Relaxed structures: Mo3ReS6Se2

One point defect at a time was put into Mo3ReS6Se2: Mo vacancy (site 2 of 3); Mo interstitial. The perfect cell has 24 atoms. Its lattice was held, and the atoms relaxed.

Mo3ReS6Se2 (Cm), relaxed in r2SCAN+D3(BJ):
{"group": "Cm", "cell": {"a": 25.674, "b": 3.196, "c": 5.536, "beta": 101.99}, "sites": [["Mo", "2a", 0.1281, 0, 0.7963], ["Mo", "2a", 0.1283, 0.5, 0.3023], ["Mo", "2a", 0.3717, 0, 0.6846], ["Re", "2a", 0.3716, 0.5, 0.2155], ["S", "2a", 0.0667, 0, 0.4061], ["S", "2a", 0.1889, 0.5, 0.0244], ["S", "2a", 0.1902, 0, 0.5258], ["S", "2a", 0.3092, 0.5, 0.4731], ["S", "2a", 0.3125, 0, 0.9779], ["S", "2a", 0.4306, 0, 0.0917], ["Se", "2a", 0.0603, 0.5, 0.9017], ["Se", "2a", 0.4419, 0.5, 0.6007]]}

Mo3ReS6Se2 (started in Cm), relaxed in PBE+D3(BJ) (doubtful: it relaxed to a cell whose proportions differ from the given one's by over 8%):
24
Lattice="-1.1322 -3.1662 5.3667 1.1322 -3.1662 -5.3667 11.505 1.5831 5.121" pbc="T T T"
Mo 3.848 -3.166 -2.966
S 1.947 -3.166 -1.51
S 5.013 -3.166 -0.869
Mo 3.295 -4.75 -0.312
Mo 3.295 -1.583 -0.312
S 7.596 -1.583 0.616
Se 1.223 -4.749 1.127
Se 1.223 -1.583 1.127
Se 10.916 -1.583 1.32
S 4.417 -4.749 1.81
S 4.417 -1.583 1.81
Mo 2.716 -3.166 2.401
Re 8.794 -1.583 2.653
S 7.113 -3.166 3.317
S 7.113 0 3.317
S 0.814 -3.166 3.857
S 10.069 -3.166 3.939
S 10.069 0 3.939
S 3.881 -3.166 4.497
Mo 8.196 -3.166 5.501
Mo 8.196 0 5.501
S 6.464 -1.583 5.982
Se 9.784 -1.583 6.687
Re 7.662 -1.583 8.02

A neutral Mo vacancy (site 2 of 3) in Mo3ReS6Se2 (Cm), 24-atom cell, relaxed in r2SCAN+D3(BJ):
23
Lattice="-1.1415 -3.1959 5.4174 1.1415 -3.1959 -5.4174 11.7374 1.5979 5.1984" pbc="T T T"
S 4.827 -3.19 -1.26
S 1.7 -3.189 -1.127
Mo 3.358 -4.704 -0.278
Mo 3.369 -1.673 -0.279
S 7.895 -1.595 0.67
Se 11.009 -1.595 1.323
Se 1.377 -1.45 1.349
Se 1.382 -4.955 1.369
S 4.52 -4.643 1.708
S 4.513 -1.725 1.713
Mo 2.75 -3.193 2.451
Re 8.966 -1.753 2.823
S 7.181 -3.206 3.339
S 7.356 -0.004 3.272
S 10.248 0 3.879
S 0.9 -3.191 3.982
S 10.391 -3.21 4.016
S 3.884 -3.186 4.548
Mo 8.433 -3.197 5.383
Mo 8.417 -0.002 5.447
S 6.753 -1.605 6.077
Se 9.886 -1.603 6.729
Re 7.825 -1.458 8.224

A neutral Mo vacancy (site 2 of 3) in Mo3ReS6Se2 (Cm), 24-atom cell, relaxed in PBE+D3(BJ) (doubtful: it relaxed to a cell whose proportions differ from the given one's by over 8%):
23
Lattice="-1.1322 -3.1662 5.3667 1.1322 -3.1662 -5.3667 11.505 1.5831 5.121" pbc="T T T"
S 4.805 -3.161 -1.251
S 1.658 -3.16 -1.156
Mo 3.296 -4.683 -0.29
Mo 3.311 -1.637 -0.29
S 7.689 -1.58 0.63
Se 1.303 -4.942 1.349
Se 10.858 -1.579 1.296
Se 1.296 -1.414 1.322
S 4.448 -4.652 1.72
S 4.437 -1.651 1.728
Mo 2.706 -3.164 2.432
Re 8.789 -1.727 2.768
S 7.155 -0.002 3.223
S 6.983 -3.176 3.272
S 10.098 0.001 3.84
S 0.829 -3.164 3.915
S 10.239 -3.181 3.961
S 3.856 -3.156 4.504
Mo 8.255 -3.167 5.312
Mo 8.243 -0.002 5.377
S 6.556 -1.588 5.985
Se 9.752 -1.588 6.648
Re 7.658 -1.453 8.115

A neutral Mo interstitial in Mo3ReS6Se2 (Cm), 24-atom cell, relaxed in r2SCAN+D3(BJ) (doubtful: the cells may differ in a second way, such as a distortion that only some of them made, so their differences needn't come from the stated change):
25
Lattice="-1.1415 -3.1959 5.4174 1.1415 -3.1959 -5.4174 11.7374 1.5979 5.1984" pbc="T T T"
S 2.285 -4.027 -1.946
S 8.414 -2.429 -1.723
Mo 3.587 -2.43 -0.744
Mo 6.647 -2.428 -0.052
Mo 9.523 -2.427 0.481
Se 1.537 -5.631 0.721
Se 1.548 -2.424 0.725
S 7.882 -4.071 1.164
S 7.881 -0.787 1.164
S 4.727 -2.43 1.393
Se 10.941 -0.815 1.8
Mo 3.03 -4.041 1.992
Mo 3.037 -0.818 1.996
Re 8.918 -3.83 3.362
Re 8.918 -1.027 3.36
S 1.139 -4.027 3.472
S 7.082 -2.428 3.776
S 4.19 -4.027 4.116
S 4.193 -0.832 4.119
S 10.201 0.767 4.343
S 10.436 -2.428 4.476
Mo 2.465 -2.429 4.688
Mo 8.427 -2.429 5.737
S 3.574 -2.428 6.809
Se 9.799 -0.846 7.216

A neutral Mo interstitial in Mo3ReS6Se2 (Cm), 24-atom cell, relaxed in PBE+D3(BJ) (doubtful: the cells may differ in a second way, such as a distortion that only some of them made, so their differences needn't come from the stated change):
25
Lattice="-1.1322 -3.1662 5.3667 1.1322 -3.1662 -5.3667 11.505 1.5831 5.121" pbc="T T T"
S 2.165 -3.989 -1.953
S 8.24 -2.405 -1.75
Mo 3.486 -2.409 -0.755
Mo 6.532 -2.406 -0.072
Mo 9.383 -2.402 0.466
Se 1.404 -5.583 0.683
Se 1.429 -2.4 0.69
S 7.718 -4.049 1.144
S 7.713 -0.76 1.142
S 4.629 -2.41 1.383
Se 10.831 -0.813 1.782
Mo 2.927 -4.013 1.946
Mo 2.938 -0.804 1.953
Re 8.789 -3.804 3.318
Re 8.789 -1.003 3.312
S 1.026 -3.993 3.415
S 6.941 -2.404 3.731
S 4.1 -3.976 4.052
S 4.105 -0.841 4.057
S 10.09 0.76 4.312
S 10.316 -2.402 4.434
Mo 2.363 -2.407 4.633
Mo 8.298 -2.407 5.692
S 3.505 -2.406 6.731
Se 9.696 -0.831 7.148
